Relaxed structures: V5B2Si

Biaxial strain was applied to V5B2Si in the (001) plane. Positive strain is tensile. The atoms and the rest of the lattice relaxed, so that the only stress is the imposed one.

V5B2Si (I4/mcm), relaxed in r2SCAN (VASP):
{"group": "I4/mcm", "cell": {"a": 5.758, "c": 10.707}, "sites": [["B", "8h", 0.1152, 0.3848, 0], ["Si", "4a", 0, 0, 0.25], ["V", "4c", 0, 0, 0], ["V", "16l", 0.1696, 0.3304, 0.3627]]}

V5B2Si (I4/mcm), relaxed in LDA (Quantum ESPRESSO):
{"group": "I4/mcm", "cell": {"a": 5.681, "c": 10.572}, "sites": [["B", "8h", 0.1154, 0.3846, 0], ["Si", "4a", 0, 0, 0.25], ["V", "4c", 0, 0, 0], ["V", "16l", 0.1698, 0.3302, 0.3631]]}

V5B2Si (I4/mcm), relaxed in AM05 (SIESTA):
{"group": "I4/mcm", "cell": {"a": 5.733, "c": 10.659}, "sites": [["B", "8h", 0.117, 0.383, 0], ["Si", "4a", 0, 0, 0.25], ["V", "4c", 0, 0, 0], ["V", "16l", 0.1688, 0.3312, 0.3626]]}

V5B2Si (I4/mcm), -2% biaxial strain in the (001) plane, relaxed in r2SCAN (VASP):
{"group": "I4/mcm", "cell": {"a": 5.643, "c": 10.832}, "sites": [["B", "8h", 0.1155, 0.3845, 0], ["Si", "4a", 0, 0, 0.25], ["V", "4c", 0, 0, 0], ["V", "16l", 0.1693, 0.3307, 0.363]]}

V5B2Si (I4/mcm), -2% biaxial strain in the (001) plane, relaxed in PBEsol (GPAW):
{"group": "I4/mcm", "cell": {"a": 5.624, "c": 10.812}, "sites": [["B", "8h", 0.1158, 0.3842, 0], ["Si", "4a", 0, 0, 0.25], ["V", "4c", 0, 0, 0], ["V", "16l", 0.1693, 0.3307, 0.3632]]}

V5B2Si (I4/mcm), -2% biaxial strain in the (001) plane, relaxed in AM05 (SIESTA):
{"group": "I4/mcm", "cell": {"a": 5.618, "c": 10.782}, "sites": [["B", "8h", 0.1169, 0.3831, 0], ["Si", "4a", 0, 0, 0.25], ["V", "4c", 0, 0, 0], ["V", "16l", 0.1687, 0.3313, 0.3629]]}

V5B2Si (I4/mcm), -1% biaxial strain in the (001) plane, relaxed in r2SCAN (VASP):
{"group": "I4/mcm", "cell": {"a": 5.7, "c": 10.767}, "sites": [["B", "8h", 0.1153, 0.3847, 0], ["Si", "4a", 0, 0, 0.25], ["V", "4c", 0, 0, 0], ["V", "16l", 0.1694, 0.3306, 0.3629]]}

V5B2Si (I4/mcm), -1% biaxial strain in the (001) plane, relaxed in PBEsol (GPAW):
{"group": "I4/mcm", "cell": {"a": 5.682, "c": 10.745}, "sites": [["B", "8h", 0.1157, 0.3843, 0], ["Si", "4a", 0, 0, 0.25], ["V", "4c", 0, 0, 0], ["V", "16l", 0.1693, 0.3307, 0.363]]}

V5B2Si (I4/mcm), -1% biaxial strain in the (001) plane, relaxed in AM05 (SIESTA):
{"group": "I4/mcm", "cell": {"a": 5.676, "c": 10.719}, "sites": [["B", "8h", 0.117, 0.383, 0], ["Si", "4a", 0, 0, 0.25], ["V", "4c", 0, 0, 0], ["V", "16l", 0.1687, 0.3313, 0.3627]]}

V5B2Si (I4/mcm), +1% biaxial strain in the (001) plane, relaxed in r2SCAN (VASP):
{"group": "I4/mcm", "cell": {"a": 5.815, "c": 10.649}, "sites": [["B", "8h", 0.115, 0.385, 0], ["Si", "4a", 0, 0, 0.25], ["V", "4c", 0, 0, 0], ["V", "16l", 0.1698, 0.3302, 0.3626]]}

V5B2Si (I4/mcm), +1% biaxial strain in the (001) plane, relaxed in PBEsol (GPAW):
{"group": "I4/mcm", "cell": {"a": 5.796, "c": 10.622}, "sites": [["B", "8h", 0.1155, 0.3845, 0], ["Si", "4a", 0, 0, 0.25], ["V", "4c", 0, 0, 0], ["V", "16l", 0.1696, 0.3304, 0.3628]]}

V5B2Si (I4/mcm), +1% biaxial strain in the (001) plane, relaxed in AM05 (SIESTA):
{"group": "I4/mcm", "cell": {"a": 5.79, "c": 10.603}, "sites": [["B", "8h", 0.117, 0.383, 0], ["Si", "4a", 0, 0, 0.25], ["V", "4c", 0, 0, 0], ["V", "16l", 0.1688, 0.3312, 0.3625]]}

V5B2Si (I4/mcm), +2% biaxial strain in the (001) plane, relaxed in r2SCAN (VASP):
{"group": "I4/mcm", "cell": {"a": 5.873, "c": 10.594}, "sites": [["B", "8h", 0.1147, 0.3853, 0], ["Si", "4a", 0, 0, 0.25], ["V", "4c", 0, 0, 0], ["V", "16l", 0.1701, 0.3299, 0.3625]]}

V5B2Si (I4/mcm), +2% biaxial strain in the (001) plane, relaxed in PBEsol (GPAW):
{"group": "I4/mcm", "cell": {"a": 5.854, "c": 10.565}, "sites": [["B", "8h", 0.1153, 0.3847, 0], ["Si", "4a", 0, 0, 0.25], ["V", "4c", 0, 0, 0], ["V", "16l", 0.1698, 0.3302, 0.3627]]}

V5B2Si (I4/mcm), +2% biaxial strain in the (001) plane, relaxed in LDA (Quantum ESPRESSO):
{"group": "I4/mcm", "cell": {"a": 5.796, "c": 10.454}, "sites": [["B", "8h", 0.115, 0.385, 0], ["Si", "4a", 0, 0, 0.25], ["V", "4c", 0, 0, 0], ["V", "16l", 0.1701, 0.3299, 0.3629]]}

V5B2Si (I4/mcm), +2% biaxial strain in the (001) plane, relaxed in AM05 (SIESTA):
{"group": "I4/mcm", "cell": {"a": 5.848, "c": 10.547}, "sites": [["B", "8h", 0.1168, 0.3832, 0], ["Si", "4a", 0, 0, 0.25], ["V", "4c", 0, 0, 0], ["V", "16l", 0.169, 0.331, 0.3625]]}

V5B2Si (I4/mcm), +2% biaxial strain in the (001) plane, other dimensions held, relaxed in r2SCAN (VASP):
{"group": "I4/mcm", "cell": {"a": 5.873, "c": 10.707}, "sites": [["B", "8h", 0.1145, 0.3855, 0], ["Si", "4a", 0, 0, 0.25], ["V", "4c", 0, 0, 0], ["V", "16l", 0.1702, 0.3298, 0.363]]}

V5B2Si (I4/mcm), +2% biaxial strain in the (001) plane, other dimensions held, relaxed in PBEsol (GPAW):
{"group": "I4/mcm", "cell": {"a": 5.854, "c": 10.682}, "sites": [["B", "8h", 0.115, 0.385, 0], ["Si", "4a", 0, 0, 0.25], ["V", "4c", 0, 0, 0], ["V", "16l", 0.17, 0.33, 0.3632]]}

V5B2Si (I4/mcm), +2% biaxial strain in the (001) plane, other dimensions held, relaxed in AM05 (SIESTA):
{"group": "I4/mcm", "cell": {"a": 5.848, "c": 10.659}, "sites": [["B", "8h", 0.1166, 0.3834, 0], ["Si", "4a", 0, 0, 0.25], ["V", "4c", 0, 0, 0], ["V", "16l", 0.1692, 0.3308, 0.3629]]}
